Orthorhombic NiIr3Ge2Si2 from first principles

NiIr3Ge2Si2 was built from Ni2GeSi (Pmm2; itself made from NiSi by substitution) by replacing 75% of the Ni by Ir in an ordered pattern.

How was it computed?
Structure relaxed by PBE in a DFT program. Relaxed separately: the machine-learned potential SevenNet-0 and r2SCAN.

Computing times, on virtual CPUs of a shared Intel Xeon (Granite Rapids) server
Method | k-points | One run
PBE | 9×9×9 | 3.2 min on 1 CPU
r2SCAN | 9×9×9 | 1.8 min on 2 CPUs
SevenNet-0 | n/a | under 1 s on 1 CPU
One run is the wall time to compute the 8-atom cell from scratch, at fixed geometry with those k-points, plus any analysis of its bands, orbitals and charges, which differs between methods.

The density of states is a broadened average over interpolated bands, and can be 20% or more from the value at the Fermi level itself. The properties listed below are for a state with no moment on Ni.

What does the calculation predict?
Property | Method and value
Formation energy (eV/atom) | PBE gives −0.309, SevenNet-0 gives −0.443, r2SCAN gives −0.298
Volume per atom (Å³) | PBE gives 14.09, SevenNet-0 gives 14.29, r2SCAN gives 13.77
Bulk modulus (GPa) | SevenNet-0 gives 186
Density of states within 0.4 eV of E_F (states/eV per atom) | PBE gives 0.48, r2SCAN gives 0.44

It has no band gap in PBE, and the states at the Fermi level are mainly Ir d and Ni d.

What is known of its stability?
At 0 K, SevenNet-0 finds no imaginary vibration in a supercell of 64 atoms.

Where are the atoms?
data_NiIr3Ge2Si2
_symmetry_space_group_name_H-M 'Fmm2'
_symmetry_Int_Tables_number 42
_cell_length_a 5.928
_cell_length_b 7.377
_cell_length_c 10.315
_cell_angle_alpha 90
_cell_angle_beta 90
_cell_angle_gamma 90
loop_
_atom_site_label
_atom_site_fract_x
_atom_site_fract_y
_atom_site_fract_z
Si1 0 0 0.4209
Si2 0 0 0.9153
Ir1 0.25 0.25 0.3388
Ir2 0 0 0.1588
Ni1 0 0 0.6619
Ge1 0.25 0.25 0.0827